Relaxed structures: Pt4S3Se5

One point defect at a time was put into Pt4S3Se5: Se vacancy (site 2 of 5); Pt vacancy (site 2 of 4). The perfect cell has 36 atoms. Its lattice was held, and the atoms relaxed.

A neutral Se vacancy (site 2 of 5) in Pt4S3Se5 (P3m1), 36-atom cell, relaxed in PBE+D3(BJ) (VASP):
{"group": "P31m", "cell": {"a": 6.409, "c": 18.951}, "sites": [["Pt", "3c", 0, 0.6654, 0.7493], ["Pt", "3c", 0, 0.666, 0.244], ["Pt", "3c", 0, 0.6663, 0.9971], ["Pt", "3c", 0, 0.6727, 0.5016], ["S", "3c", 0, 0.3316, 0.1827], ["S", "3c", 0, 0.3318, 0.6872], ["S", "3c", 0, 0.3333, 0.9356], ["Se", "1a", 0, 0, 0.0657], ["Se", "1a", 0, 0, 0.3154], ["Se", "1a", 0, 0, 0.8164], ["Se", "2b", "1/3", "2/3", 0.0655], ["Se", "2b", "1/3", "2/3", 0.3121], ["Se", "2b", "1/3", "2/3", 0.5708], ["Se", "2b", "1/3", "2/3", 0.8177], ["Se", "3c", 0, 0.3262, 0.435]]}

A neutral Pt vacancy (site 2 of 4) in Pt4S3Se5 (P3m1), 36-atom cell, relaxed in PBE+D3(BJ) (VASP):
{"group": "P31m", "cell": {"a": 6.409, "c": 18.951}, "sites": [["Pt", "1a", 0, 0, 0.2439], ["Pt", "1a", 0, 0, 0.5069], ["Pt", "1a", 0, 0, 0.993], ["Pt", "2b", "1/3", "2/3", 0.244], ["Pt", "2b", "1/3", "2/3", 0.5079], ["Pt", "2b", "1/3", "2/3", 0.7494], ["Pt", "2b", "1/3", "2/3", 0.993], ["S", "3c", 0, 0.6367, 0.6847], ["S", "3c", 0, 0.6635, 0.9302], ["S", "3c", 0, 0.6668, 0.1822], ["Se", "3c", 0, 0.3323, 0.8179], ["Se", "3c", 0, 0.333, 0.0612], ["Se", "3c", 0, 0.3332, 0.3128], ["Se", "3c", 0, 0.3342, 0.5784], ["Se", "3c", 0, 0.6654, 0.4385]]}
